Relaxed structures: Sn3Ge3Si4

A uniaxial stress strained Sn3Ge3Si4 along [010]. Positive strain is tensile. Indices refer to the conventional cell of the ordered crystal (Imm2). The atoms and the rest of the lattice relaxed, so that the only stress is the imposed one.

Sn3Ge3Si4 (Imm2), relaxed in PBE (Quantum ESPRESSO):
{"group": "Imm2", "cell": {"a": 4.14, "b": 4.178, "c": 29.729}, "sites": [["Ge", "2a", 0, 0, 0.0084], ["Ge", "2a", 0, 0, 0.7936], ["Ge", "2b", 0, 0.5, 0.246], ["Si", "2a", 0, 0, 0.5964], ["Si", "2b", 0, 0.5, 0.0535], ["Si", "2b", 0, 0.5, 0.4628], ["Si", "2b", 0, 0.5, 0.6388], ["Sn", "2a", 0, 0, 0.1916], ["Sn", "2a", 0, 0, 0.4111], ["Sn", "2b", 0, 0.5, 0.8477]]}

Sn3Ge3Si4 (Imm2), -0.75% uniaxial strain along [010], relaxed in PBE (Quantum ESPRESSO):
{"group": "Imm2", "cell": {"a": 4.147, "b": 4.147, "c": 29.791}, "sites": [["Ge", "2a", 0, 0, 0.2537], ["Ge", "2b", 0, 0.5, 0.2064], ["Ge", "2b", 0, 0.5, 0.9919], ["Si", "2a", 0, 0, 0.0372], ["Si", "2a", 0, 0, 0.4465], ["Si", "2a", 0, 0, 0.861], ["Si", "2b", 0, 0.5, 0.4037], ["Sn", "2a", 0, 0, 0.652], ["Sn", "2b", 0, 0.5, 0.5892], ["Sn", "2b", 0, 0.5, 0.8084]]}

Sn3Ge3Si4 (Imm2), +0.75% uniaxial strain along [010], relaxed in PBE (Quantum ESPRESSO):
{"group": "Imm2", "cell": {"a": 4.133, "b": 4.209, "c": 29.661}, "sites": [["Ge", "2a", 0, 0, 0.0086], ["Ge", "2a", 0, 0, 0.7938], ["Ge", "2b", 0, 0.5, 0.2458], ["Si", "2a", 0, 0, 0.5965], ["Si", "2b", 0, 0.5, 0.0533], ["Si", "2b", 0, 0.5, 0.4628], ["Si", "2b", 0, 0.5, 0.6386], ["Sn", "2a", 0, 0, 0.1917], ["Sn", "2a", 0, 0, 0.4114], ["Sn", "2b", 0, 0.5, 0.8476]]}

Sn3Ge3Si4 (Imm2), +1.5% uniaxial strain along [010], relaxed in PBE (Quantum ESPRESSO):
{"group": "Imm2", "cell": {"a": 4.125, "b": 4.241, "c": 29.599}, "sites": [["Ge", "2a", 0, 0, 0.2455], ["Ge", "2b", 0, 0.5, 0.0089], ["Ge", "2b", 0, 0.5, 0.7938], ["Si", "2a", 0, 0, 0.0533], ["Si", "2a", 0, 0, 0.4628], ["Si", "2a", 0, 0, 0.6383], ["Si", "2b", 0, 0.5, 0.5966], ["Sn", "2a", 0, 0, 0.8473], ["Sn", "2b", 0, 0.5, 0.1917], ["Sn", "2b", 0, 0.5, 0.4117]]}

Sn3Ge3Si4 (Imm2), +1.5% uniaxial strain along [010], other dimensions held, relaxed in PBE (Quantum ESPRESSO):
{"group": "Imm2", "cell": {"a": 4.14, "b": 4.241, "c": 29.728}, "sites": [["Ge", "2a", 0, 0, 0.2456], ["Ge", "2b", 0, 0.5, 0.0088], ["Ge", "2b", 0, 0.5, 0.7938], ["Si", "2a", 0, 0, 0.0533], ["Si", "2a", 0, 0, 0.4628], ["Si", "2a", 0, 0, 0.6385], ["Si", "2b", 0, 0.5, 0.5966], ["Sn", "2a", 0, 0, 0.8474], ["Sn", "2b", 0, 0.5, 0.1917], ["Sn", "2b", 0, 0.5, 0.4116]]}
